Computed properties of AgInAu2Sn2 (R3m)

The starting structure is that of AuIn2 (Fm-3m), with 1/2 of the In replaced by Sn and 1/4 of the In replaced by Ag in one ordered arrangement.

Method
r2SCAN: meta-GGA DFT (our DFT code), gave the structure
PBEsol: plane-wave DFT (our DFT code), relaxed for itself

Computing times, on virtual CPUs of a shared AMD EPYC server
Method | k-points | One run
r2SCAN (our DFT code) | 9×9×9 | 1.8 min on 1 CPU
PBEsol (our DFT code) | 9×9×9 | 54 s on 1 CPU
r2SCAN (our DFT code, second run) | 9×9×9 | 75 s on 1 CPU
mBEEF (VASP) | 9×9×9 | not given
HSE06 (our DFT code) | 7×7×7 | 55 s on 8 CPUs
HSEsol (our DFT code) | 7×7×7 | 74 s on 6 CPUs
One run is the wall time to compute the 6-atom cell from scratch, at fixed geometry with those k-points, plus any analysis of its bands, orbitals and charges, which differs between methods.

The plasma energy is the unscreened one, from the bands' slopes on the Fermi surface, which was sampled on a fine grid of its own, and not on the k-mesh. It is not the plasmon's energy, which is shifted by transitions between bands. Among metals that have been measured, Drude fits to optical data mostly come within 10% of such values for simple and noble metals. They are up to about 40% lower for transition metals and their compounds, and lower still for strongly correlated ones. The mean over directions is a root mean square. Spin-orbit coupling can matter with Au: in tests on metals with 5d elements, it lowered the plasma energy by 5% typically and 17% at most. The product ρλ of resistivity and mean free path follows from the Fermi surface alone, which was sampled on a fine grid of its own, and not on the k-mesh. It assumes one mean free path λ for all electrons, and gives neither ρ nor λ by itself. The smaller it is, the less resistivity a thin film's or wire's surfaces add. As a guide to real films it is rough: among metals that have been measured, fits to resistivity against thickness match it for some, and are larger for most, at times tenfold. The mean over directions is a harmonic one. Spin-orbit coupling can matter with Au: in tests on W and Pt, it raised ρλ by 10 to 25%.

Structure
data_AgInAu2Sn2
_symmetry_space_group_name_H-M 'R3m'
_symmetry_Int_Tables_number 160
_cell_length_a 4.616
_cell_length_b 4.616
_cell_length_c 22.691
_cell_angle_alpha 90
_cell_angle_beta 90
_cell_angle_gamma 120
loop_
_atom_site_label
_atom_site_fract_x
_atom_site_fract_y
_atom_site_fract_z
Ag1 0 0 0.1235
In1 0 0 0.6262
Sn1 0 0 0.869
Sn2 0 0 0.3808
Au1 0 0 0.9974
Au2 0 0 0.5031

Stability
At 0 K, PBEsol finds no imaginary vibration in a supercell of 384 atoms.

Properties
Property | r2SCAN | PBEsol
Formation energy (eV/atom) | −0.145 | −0.169
Volume per atom (Å³) | 23.26 | 22.79
Drude plasma energy (mean over directions), in eV | 6.20 | 6.15
Resistivity times mean free path, ρλ (mean over directions), in 10⁻¹⁶ Ω m² | 14.1 | 13.9

It has no band gap in r2SCAN. It has none in HSE06 or HSEsol either.